Relaxed structures: TaCo

One point defect at a time was put into TaCo: Ta-on-Co antisite; Co-on-Ta antisite (16-fold site). The perfect cell has 36 atoms. Its lattice was held, and the atoms relaxed.

A neutral Ta-on-Co antisite in TaCo (P63/mmc), 36-atom cell, relaxed in r2SCAN:
{"group": "C2", "cell": {"a": 14.943, "b": 8.628, "c": 9.197, "beta": 122.79}, "sites": [["Co", "2b", 0, 0.7367, 0.5], ["Co", "4c", 0.0781, 0.5031, 0.5021], ["Co", "4c", 0.0797, 0.849, 0.9991], ["Co", "4c", 0.0877, 0.3325, 0.9987], ["Co", "4c", 0.0883, 0.0048, 0.4982], ["Co", "4c", 0.1676, 0.2364, 0.5027], ["Co", "4c", 0.1693, 0.0985, 0.9981], ["Co", "4c", 0.2429, 0.0044, 0.4962], ["Co", "4c", 0.2447, 0.3332, 0.9994], ["Ta", "2a", 0, 0.6155, 0], ["Ta", "4c", 0.0607, 0.0808, 0.1843], ["Ta", "4c", 0.0622, 0.2463, 0.6855], ["Ta", "4c", 0.0825, 0.9146, 0.7468], ["Ta", "4c", 0.0871, 0.4078, 0.26], ["Ta", "4c", 0.105, 0.5784, 0.8094], ["Ta", "4c", 0.1113, 0.7419, 0.3348], ["Ta", "4c", 0.2311, 0.7473, 0.6942], ["Ta", "4c", 0.2323, 0.5798, 0.1891], ["Ta", "4c", 0.2499, 0.9152, 0.2506]]}

A neutral Ta-on-Co antisite in TaCo (P63/mmc), 36-atom cell, relaxed in PBEsol:
{"group": "C2", "cell": {"a": 14.863, "b": 8.581, "c": 9.167, "beta": 122.71}, "sites": [["Co", "2a", 0, 0.9037, 0], ["Co", "4c", 0.0782, 0.67, 0.0021], ["Co", "4c", 0.0794, 0.016, 0.4992], ["Co", "4c", 0.0877, 0.4983, 0.4988], ["Co", "4c", 0.0882, 0.1715, 0.9983], ["Co", "4c", 0.1675, 0.4035, 0.0025], ["Co", "4c", 0.1695, 0.2643, 0.4983], ["Co", "4c", 0.2432, 0.1714, 0.9964], ["Co", "4c", 0.2449, 0.4995, 0.4994], ["Ta", "2b", 0, 0.7797, 0.5], ["Ta", "4c", 0.0611, 0.2476, 0.6852], ["Ta", "4c", 0.0627, 0.4131, 0.1866], ["Ta", "4c", 0.0824, 0.0813, 0.2468], ["Ta", "4c", 0.0869, 0.5743, 0.7597], ["Ta", "4c", 0.1048, 0.7456, 0.3089], ["Ta", "4c", 0.1108, 0.9089, 0.8332], ["Ta", "4c", 0.231, 0.9143, 0.1944], ["Ta", "4c", 0.2324, 0.7468, 0.6894], ["Ta", "4c", 0.2499, 0.0819, 0.7507]]}

A neutral Co-on-Ta antisite (16-fold site) in TaCo (P63/mmc), 36-atom cell, relaxed in r2SCAN:
{"group": "R3", "cell": {"a": 8.628, "c": 23.192}, "sites": [["Co", "3a", 0, 0, 0.9771], ["Co", "9b", 0.0003, 0.4915, 0.9171], ["Co", "9b", 0.0013, 0.8442, 0.416], ["Co", "9b", 0.1532, 0.1527, 0.0842], ["Co", "9b", 0.1544, 0.3337, 0.5824], ["Co", "9b", 0.1556, 0.3347, 0.9161], ["Co", "9b", 0.1565, 0.1549, 0.75], ["Ta", "3a", 0, 0, 0.1887], ["Ta", "3a", 0, 0, 0.3114], ["Ta", "3a", 0, 0, 0.5226], ["Ta", "3a", 0, 0, 0.6452], ["Ta", "3a", 0, 0, 0.8659], ["Ta", "9b", 0.0009, 0.6697, 0.1663], ["Ta", "9b", 0.0019, 0.3293, 0.0207], ["Ta", "9b", 0.0058, 0.6682, 0.6665], ["Ta", "9b", 0.0098, 0.3377, 0.4771]]}

A neutral Co-on-Ta antisite (16-fold site) in TaCo (P63/mmc), 36-atom cell, relaxed in PBEsol:
{"group": "R3", "cell": {"a": 8.581, "c": 23.139}, "sites": [["Co", "3a", 0, 0, 0.0231], ["Co", "9b", 0.0004, 0.8468, 0.9159], ["Co", "9b", 0.0014, 0.8447, 0.25], ["Co", "9b", 0.0015, 0.4894, 0.4172], ["Co", "9b", 0.1547, 0.3334, 0.0842], ["Co", "9b", 0.1573, 0.156, 0.584], ["Co", "9b", 0.1583, 0.3336, 0.4162], ["Ta", "3a", 0, 0, 0.1346], ["Ta", "3a", 0, 0, 0.3546], ["Ta", "3a", 0, 0, 0.4779], ["Ta", "3a", 0, 0, 0.6882], ["Ta", "3a", 0, 0, 0.8113], ["Ta", "9b", 0.0014, 0.6729, 0.0001], ["Ta", "9b", 0.0027, 0.6675, 0.5004], ["Ta", "9b", 0.0039, 0.3422, 0.8558], ["Ta", "9b", 0.0058, 0.3375, 0.6463]]}
